Relaxed structures: Pt2PdNiSi4

Biaxial strain was applied to Pt2PdNiSi4 in the (001) plane. Positive strain is tensile. Indices refer to the conventional cell of the ordered crystal (Pm). The atoms and the rest of the lattice relaxed, so that the only stress is the imposed one.

Pt2PdNiSi4 (Pm), -1% biaxial strain in the (001) plane, relaxed in PBEsol (VASP):
{"group": "Pm", "cell": {"a": 5.386, "b": 3.474, "c": 5.95, "beta": 90.26}, "sites": [["Ni", "1a", 0.0054, 0, 0.804], ["Pd", "1a", 0.507, 0, 0.6952], ["Pt", "1b", 0.499, 0.5, 0.3116], ["Pt", "1b", 0.9962, 0.5, 0.1829], ["Si", "1a", 0.168, 0, 0.4328], ["Si", "1a", 0.6829, 0, 0.0718], ["Si", "1b", 0.3073, 0.5, 0.9089], ["Si", "1b", 0.8342, 0.5, 0.5928]]}

Pt2PdNiSi4 (Pm), +1% biaxial strain in the (001) plane, relaxed in PBEsol (VASP):
{"group": "Pm", "cell": {"a": 5.495, "b": 3.544, "c": 5.83, "beta": 90.24}, "sites": [["Ni", "1a", 0.0034, 0, 0.8038], ["Pd", "1a", 0.5051, 0, 0.6952], ["Pt", "1b", 0.5003, 0.5, 0.3111], ["Pt", "1b", 0.9968, 0.5, 0.1819], ["Si", "1a", 0.1678, 0, 0.4289], ["Si", "1a", 0.6849, 0, 0.0765], ["Si", "1b", 0.3083, 0.5, 0.9065], ["Si", "1b", 0.8334, 0.5, 0.5961]]}

Pt2PdNiSi4 (Pm), +2% biaxial strain in the (001) plane, relaxed in PBEsol (VASP):
{"group": "Pm", "cell": {"a": 5.55, "b": 3.579, "c": 5.773, "beta": 90.25}, "sites": [["Ni", "1a", 0.0021, 0, 0.8036], ["Pd", "1a", 0.5038, 0, 0.6953], ["Pt", "1b", 0.5014, 0.5, 0.3108], ["Pt", "1b", 0.9973, 0.5, 0.1814], ["Si", "1a", 0.1676, 0, 0.4269], ["Si", "1a", 0.686, 0, 0.0788], ["Si", "1b", 0.3089, 0.5, 0.9054], ["Si", "1b", 0.8329, 0.5, 0.5978]]}

Pt2PdNiSi4 (Pm), +2% biaxial strain in the (001) plane, other dimensions held, relaxed in PBEsol (VASP):
{"group": "Pm", "cell": {"a": 5.55, "b": 3.579, "c": 5.889, "beta": 90.25}, "sites": [["Ni", "1a", 0.0011, 0, 0.8018], ["Pd", "1a", 0.5025, 0, 0.6968], ["Pt", "1b", 0.5028, 0.5, 0.3103], ["Pt", "1b", 0.9989, 0.5, 0.1832], ["Si", "1a", 0.1694, 0, 0.4282], ["Si", "1a", 0.6868, 0, 0.077], ["Si", "1b", 0.3072, 0.5, 0.9075], ["Si", "1b", 0.8312, 0.5, 0.5952]]}
